Relaxed structures: Si

In pure Si, every Si atom was replaced by C, Ge or Sn. Each began in the structure of Si, and the atoms and the lattice relaxed within its symmetry.

C (Ia-3), relaxed in PBEsol (VASP):
{"group": "Ia-3", "cell": {"a": 4.452}, "sites": [["C", "16c", 0.1556, 0.1556, 0.1556]]}
